Relaxed structures: SrZrNi2Ga2

In SrZrNi2Ga2 at 0.5 GPa, every Zr atom was replaced by Nb or Hf. Each began in the structure of SrZrNi2Ga2, and the atoms and the lattice relaxed at 0.5 GPa within its symmetry.

SrZrNi2Ga2 (Imm2), at 0.5 GPa, relaxed in PBE (VASP):
{"group": "Imm2", "cell": {"a": 3.895, "b": 8.023, "c": 7.328}, "sites": [["Ga", "4d", 0, 0.1764, 0.4509], ["Ni", "4d", 0, 0.1602, 0.0576], ["Sr", "2b", 0, 0.5, 0.2494], ["Zr", "2b", 0, 0.5, 0.7335]]}

SrZrNi2Ga2 (Imm2), at 0.5 GPa, relaxed in r2SCAN (VASP):
{"group": "Imm2", "cell": {"a": 3.868, "b": 7.888, "c": 7.34}, "sites": [["Ga", "4d", 0, 0.1759, 0.452], ["Ni", "4d", 0, 0.1613, 0.0564], ["Sr", "2b", 0, 0.5, 0.2495], ["Zr", "2b", 0, 0.5, 0.7338]]}

SrNbNi2Ga2 (Imm2), at 0.5 GPa, relaxed in PBE (VASP):
{"group": "Imm2", "cell": {"a": 3.691, "b": 8.172, "c": 7.27}, "sites": [["Ga", "4d", 0, 0.174, 0.4371], ["Nb", "2b", 0, 0.5, 0.7303], ["Ni", "4d", 0, 0.162, 0.0722], ["Sr", "2b", 0, 0.5, 0.2511]]}

SrNbNi2Ga2 (Imm2), at 0.5 GPa, relaxed in r2SCAN (VASP):
{"group": "Imm2", "cell": {"a": 3.686, "b": 8.029, "c": 7.221}, "sites": [["Ga", "4d", 0, 0.173, 0.4376], ["Nb", "2b", 0, 0.5, 0.73], ["Ni", "4d", 0, 0.1634, 0.0718], ["Sr", "2b", 0, 0.5, 0.2512]]}

SrHfNi2Ga2 (Imm2), at 0.5 GPa, relaxed in PBE (VASP) (doubtful):
{"group": "Imm2", "cell": {"a": 3.8, "b": 8.155, "c": 7.342}, "sites": [["Ga", "4d", 0, 0.1773, 0.4468], ["Hf", "2b", 0, 0.5, 0.7318], ["Ni", "4d", 0, 0.1604, 0.0621], ["Sr", "2b", 0, 0.5, 0.2503]]}

SrHfNi2Ga2 (Imm2), at 0.5 GPa, relaxed in r2SCAN (VASP):
{"group": "Imm2", "cell": {"a": 3.741, "b": 8.068, "c": 7.353}, "sites": [["Ga", "4d", 0, 0.1773, 0.4459], ["Hf", "2b", 0, 0.5, 0.7318], ["Ni", "4d", 0, 0.1624, 0.0627], ["Sr", "2b", 0, 0.5, 0.2509]]}
